Relaxed structures: In5GaPSb5

One point defect at a time was put into In5GaPSb5: In vacancy (site 1 of 5); In vacancy (site 5 of 5); Sb vacancy (site 2 of 5). The perfect cell has 36 atoms. Its lattice was held, and the atoms relaxed.

In5GaPSb5 (Cm), relaxed in r2SCAN+D3(BJ):
{"group": "Cm", "cell": {"a": 14.851, "b": 4.487, "c": 12.698, "beta": 115.22}, "sites": [["Ga", "2a", 0.1788, 0.5, 0.3515], ["In", "2a", 0.0051, 0, 0.0054], ["In", "2a", 0.1685, 0.5, 0.8303], ["In", "2a", 0.3283, 0, 0.6431], ["In", "2a", 0.3357, 0, 0.1743], ["In", "2a", 0.4845, 0.5, 0.4966], ["P", "2a", 0.3257, 0.5, 0.5312], ["Sb", "2a", 0.0098, 0.5, 0.3799], ["Sb", "2a", 0.1637, 0, 0.6985], ["Sb", "2a", 0.1711, 0, 0.2294], ["Sb", "2a", 0.3331, 0.5, 0.0436], ["Sb", "2a", 0.4956, 0, 0.8663]]}

A neutral In vacancy (site 1 of 5) in In5GaPSb5 (Cm), 36-atom cell, relaxed in r2SCAN:
35
Lattice="-7.466 -6.7621 0.0121 -7.466 6.7621 0.0121 5.4485 0 -11.566" pbc="T T T"
Sb -2.568 -4.838 -10.12
Sb -2.746 0 -10.067
Sb -2.568 4.838 -10.12
In -5.567 0 -9.74
In -5.319 -4.506 -9.592
In -5.319 4.506 -9.592
Sb -6.096 -2.239 -8.086
Sb 1.337 0 -8.109
Sb -6.096 2.239 -8.086
In -8.897 -2.252 -7.482
In -1.44 0 -7.464
In -8.897 2.252 -7.482
P -1.974 -2.256 -6.157
P -1.974 2.256 -6.157
P -9.422 0 -6.1
In -4.518 -2.247 -5.732
In -12.003 0 -5.714
In -4.518 2.247 -5.732
Sb -5.549 -4.491 -4.365
Sb -5.549 4.491 -4.365
Sb -5.507 0 -4.338
Ga -0.787 -2.195 -4.049
Ga -8.212 0 -3.998
Ga -0.787 2.195 -4.049
Sb -8.795 -2.268 -2.601
Sb -8.795 2.268 -2.601
Sb -1.101 0 -2.508
In -3.889 0 -1.997
In -11.569 -2.123 -1.903
In -11.569 2.123 -1.903
Sb -4.709 -2.254 -0.494
Sb -4.709 2.254 -0.494
Sb -12.748 0 -0.435
In -7.493 -2.376 -0.005
In -7.493 2.376 -0.005

A neutral In vacancy (site 1 of 5) in In5GaPSb5 (Cm), 36-atom cell, relaxed in PBEsol:
35
Lattice="-7.4279 -6.7276 0.0082 -7.4279 6.7276 0.0082 5.4148 0 -11.4876" pbc="T T T"
Sb -2.52 -4.875 -10.099
Sb -2.52 4.875 -10.099
Sb -2.751 0 -10.009
In -5.566 0 -9.693
In -5.265 -4.49 -9.542
In -5.265 4.49 -9.542
Sb 1.335 0 -8.061
Sb -6.055 -2.235 -8.041
Sb -6.055 2.235 -8.041
In -8.85 -2.233 -7.455
In -8.85 2.233 -7.455
In -1.437 0 -7.425
P -1.959 -2.25 -6.13
P -9.373 0 -6.074
P -1.959 2.25 -6.13
In -4.487 -2.238 -5.693
In -11.943 0 -5.684
In -4.487 2.238 -5.693
Sb -5.526 -4.469 -4.33
Sb -5.478 0 -4.308
Sb -5.526 4.469 -4.33
Ga -0.793 -2.187 -4.016
Ga -8.174 0 -3.973
Ga -0.793 2.187 -4.016
Sb -8.766 -2.253 -2.577
Sb -8.766 2.253 -2.577
Sb -1.063 0 -2.455
In -3.852 0 -1.989
In -11.534 -2.081 -1.874
In -11.534 2.081 -1.874
Sb -4.688 -2.246 -0.489
Sb -4.688 2.246 -0.489
Sb -12.812 0 -0.393
In -7.463 -2.373 0.001
In -7.463 2.373 0.001

A neutral In vacancy (site 1 of 5) in In5GaPSb5 (Cm), 36-atom cell, relaxed in r2SCAN+D3(BJ):
35
Lattice="-7.4257 -6.7305 0.0034 -7.4257 6.7305 0.0034 5.4057 0 -11.4903" pbc="T T T"
Sb -2.552 -4.841 -10.077
Sb -2.552 4.841 -10.077
Sb -2.746 0 -10.012
In -5.559 0 -9.698
In -5.294 -4.49 -9.546
In -5.294 4.49 -9.546
Sb 1.323 0 -8.057
Sb -6.067 -2.231 -8.047
Sb -6.067 2.231 -8.047
In -8.858 -2.237 -7.453
In -8.858 2.237 -7.453
In -1.444 0 -7.425
P -1.964 -2.247 -6.125
P -9.373 0 -6.076
P -1.964 2.247 -6.125
In -4.496 -2.235 -5.702
In -11.943 0 -5.696
In -4.496 2.235 -5.702
Sb -5.525 -4.47 -4.343
Sb -5.482 0 -4.315
Sb -5.525 4.47 -4.343
Ga -0.789 -2.187 -4.021
Ga -8.173 0 -3.982
Ga -0.789 2.187 -4.021
Sb -8.752 -2.256 -2.592
Sb -8.752 2.256 -2.592
Sb -1.084 0 -2.477
In -3.863 0 -1.988
In -11.516 -2.103 -1.9
In -11.516 2.103 -1.9
Sb -4.684 -2.248 -0.495
Sb -4.684 2.248 -0.495
Sb -12.731 0 -0.434
In -7.459 -2.372 -0.009
In -7.459 2.372 -0.009

A neutral In vacancy (site 5 of 5) in In5GaPSb5 (Cm), 36-atom cell, relaxed in r2SCAN:
35
Lattice="-7.466 -6.7621 0.0121 -7.466 6.7621 0.0121 5.4485 0 -11.566" pbc="T T T"
Sb -2.662 -4.506 -10.05
Sb -2.662 4.506 -10.05
Sb -2.707 0 -10.033
In 1.984 -2.237 -9.712
In 1.984 2.237 -9.712
In -5.503 0 -9.582
Sb -6.104 -2.274 -8.061
Sb 1.39 0 -8.087
Sb -6.104 2.274 -8.061
In -8.875 -2.267 -7.421
In -1.401 0 -7.449
In -8.875 2.267 -7.421
P -1.986 -2.247 -6.122
P -9.394 0 -6.105
P -1.986 2.247 -6.122
In -11.957 0 -5.688
In -4.55 -2.199 -5.649
In -4.55 2.199 -5.649
Sb -5.551 -4.512 -4.342
Sb -5.551 4.512 -4.342
Ga -0.797 -2.183 -4.01
Ga -8.14 0 -4.016
Sb -5.397 0 -4.022
Ga -0.797 2.183 -4.01
Sb -8.777 -2.27 -2.622
Sb -1.636 0 -2.621
Sb -8.777 2.27 -2.622
In -4.077 -4.378 -1.942
In -4.077 4.378 -1.942
Sb -4.647 -1.824 -0.719
Sb -4.647 1.824 -0.719
Sb -12.234 0 -0.508
In -0.123 0 -0.172
In -7.391 -2.233 -0.079
In -7.391 2.233 -0.079

A neutral In vacancy (site 5 of 5) in In5GaPSb5 (Cm), 36-atom cell, relaxed in PBEsol:
35
Lattice="-7.4279 -6.7276 0.0082 -7.4279 6.7276 0.0082 5.4148 0 -11.4876" pbc="T T T"
Sb -2.649 -4.469 -9.992
Sb -2.682 0 -9.982
Sb -2.649 4.469 -9.992
In 1.962 -2.229 -9.68
In 1.962 2.229 -9.68
In -5.467 0 -9.528
Sb -6.084 -2.268 -8.012
Sb 1.381 0 -8.036
Sb -6.084 2.268 -8.012
In -8.848 -2.258 -7.37
In -1.406 0 -7.396
In -8.848 2.258 -7.37
P -1.991 -2.233 -6.081
P -9.335 0 -6.064
P -1.991 2.233 -6.081
In -11.883 0 -5.65
In -4.54 -2.17 -5.606
In -4.54 2.17 -5.606
Sb -5.549 -4.491 -4.307
Sb -5.549 4.491 -4.307
Ga -0.826 -2.158 -3.965
Ga -8.06 0 -3.992
Ga -0.826 2.158 -3.965
Sb -5.32 0 -3.907
Sb -8.724 -2.253 -2.606
Sb -1.73 0 -2.568
Sb -8.724 2.253 -2.606
In -4.049 -4.342 -1.922
In -4.049 4.342 -1.922
Sb -4.581 -1.731 -0.784
Sb -4.581 1.731 -0.784
Sb -12.19 0 -0.52
In -0.149 0 -0.172
In -7.309 -2.221 -0.094
In -7.309 2.221 -0.094

A neutral In vacancy (site 5 of 5) in In5GaPSb5 (Cm), 36-atom cell, relaxed in r2SCAN+D3(BJ):
35
Lattice="-7.4257 -6.7305 0.0034 -7.4257 6.7305 0.0034 5.4057 0 -11.4903" pbc="T T T"
Sb -2.655 -4.481 -9.994
Sb -2.702 0 -9.977
Sb -2.655 4.481 -9.994
In 1.96 -2.229 -9.663
In 1.96 2.229 -9.663
In -5.487 0 -9.532
Sb -6.082 -2.266 -8.019
Sb 1.377 0 -8.038
Sb -6.082 2.266 -8.019
In -8.839 -2.258 -7.385
In -1.403 0 -7.406
In -8.839 2.258 -7.385
P -1.986 -2.236 -6.087
P -9.344 0 -6.078
P -1.986 2.236 -6.087
In -11.894 0 -5.664
In -4.537 -2.182 -5.616
In -4.537 2.182 -5.616
Sb -5.534 -4.492 -4.319
Sb -5.534 4.492 -4.319
Ga -0.806 -2.169 -3.981
Ga -8.091 0 -3.999
Sb -5.361 0 -3.972
Ga -0.806 2.169 -3.981
Sb -8.731 -2.258 -2.616
Sb -1.657 0 -2.599
Sb -8.731 2.258 -2.616
In -4.058 -4.351 -1.931
In -4.058 4.351 -1.931
Sb -4.609 -1.786 -0.742
Sb -4.609 1.786 -0.742
Sb -12.171 0 -0.523
In -0.129 0 -0.176
In -7.337 -2.222 -0.091
In -7.337 2.222 -0.091

A neutral Sb vacancy (site 2 of 5) in In5GaPSb5 (Cm), 36-atom cell, relaxed in r2SCAN:
35
Lattice="-7.466 -6.7621 0.0121 -7.466 6.7621 0.0121 5.4485 0 -11.566" pbc="T T T"
Sb -2.681 0 -10.101
Sb -2.799 -4.543 -9.992
Sb -2.799 4.543 -9.992
In -5.477 0 -9.556
In 1.907 -1.598 -9.34
In 1.907 1.598 -9.34
Sb -6.047 -2.468 -8.222
Sb -6.047 2.468 -8.222
In -8.787 -2.265 -7.519
In -8.787 2.265 -7.519
In -1.789 0 -7.419
P -1.958 -2.27 -6.151
P -9.358 0 -6.195
P -1.958 2.27 -6.151
In -4.572 -2.261 -5.84
In -4.572 2.261 -5.84
In -11.845 0 -5.573
Sb -5.518 0 -4.452
Sb -5.529 -4.495 -4.407
Sb -5.529 4.495 -4.407
Ga -0.762 -2.203 -4.055
Ga -8.188 0 -4.077
Ga -0.762 2.203 -4.055
Sb -8.735 -2.266 -2.661
Sb -8.735 2.266 -2.661
Sb -1.333 0 -2.598
In -4.018 -4.465 -1.971
In -4.144 0 -2.005
In -4.018 4.465 -1.971
Sb -12.155 0 -0.508
Sb -4.679 -2.224 -0.381
Sb -4.679 2.224 -0.381
In -7.48 -2.334 -0.055
In -7.48 2.334 -0.055
In -14.922 0 0.01

A neutral Sb vacancy (site 2 of 5) in In5GaPSb5 (Cm), 36-atom cell, relaxed in PBEsol:
35
Lattice="-7.4279 -6.7276 0.0082 -7.4279 6.7276 0.0082 5.4148 0 -11.4876" pbc="T T T"
Sb -2.666 0 -10.042
Sb -2.806 -4.516 -9.919
Sb -2.806 4.516 -9.919
In -5.448 0 -9.501
In 1.888 -1.572 -9.235
In 1.888 1.572 -9.235
Sb -6.009 -2.46 -8.174
Sb -6.009 2.46 -8.174
In -8.739 -2.251 -7.475
In -8.739 2.251 -7.475
In -1.765 0 -7.374
P -9.321 0 -6.179
P -1.945 -2.263 -6.118
P -1.945 2.263 -6.118
In -4.54 -2.244 -5.8
In -4.54 2.244 -5.8
In -11.83 0 -5.652
Sb -5.497 -4.478 -4.39
Sb -5.498 0 -4.419
Sb -5.497 4.478 -4.39
Ga -8.166 0 -4.063
Ga -0.754 -2.189 -4.031
Ga -0.754 2.189 -4.031
Sb -8.687 -2.256 -2.65
Sb -1.335 0 -2.573
Sb -8.687 2.256 -2.65
In -3.996 -4.442 -1.964
In -4.136 0 -1.977
In -3.996 4.442 -1.964
Sb -12.102 0 -0.512
Sb -4.647 -2.218 -0.35
Sb -4.647 2.218 -0.35
In -7.442 -2.325 -0.061
In -7.442 2.325 -0.061
In -0.003 0 -0.006

A neutral Sb vacancy (site 2 of 5) in In5GaPSb5 (Cm), 36-atom cell, relaxed in r2SCAN+D3(BJ):
35
Lattice="-7.4257 -6.7305 0.0034 -7.4257 6.7305 0.0034 5.4057 0 -11.4903" pbc="T T T"
Sb -2.67 0 -10.049
Sb -2.811 -4.523 -9.928
Sb -2.811 4.523 -9.928
In -5.454 0 -9.51
In 1.87 -1.584 -9.245
In 1.87 1.584 -9.245
Sb -6.021 -2.452 -8.176
Sb -6.021 2.452 -8.176
In -8.75 -2.25 -7.485
In -8.75 2.25 -7.485
In -1.744 0 -7.39
P -9.321 0 -6.176
P -1.941 -2.258 -6.124
P -1.941 2.258 -6.124
In -4.542 -2.244 -5.808
In -4.542 2.244 -5.808
In -11.817 0 -5.619
Sb -5.5 -4.477 -4.396
Sb -5.496 0 -4.424
Sb -5.5 4.477 -4.396
Ga -8.157 0 -4.066
Ga -0.757 -2.194 -4.035
Ga -0.757 2.194 -4.035
Sb -8.688 -2.257 -2.658
Sb -8.688 2.257 -2.658
Sb -1.33 0 -2.585
In -3.998 -4.443 -1.966
In -4.129 0 -1.984
In -3.998 4.443 -1.966
Sb -12.095 0 -0.52
Sb -4.651 -2.219 -0.364
Sb -4.651 2.219 -0.364
In -7.445 -2.329 -0.065
In -7.445 2.329 -0.065
In 0 0 -0.013
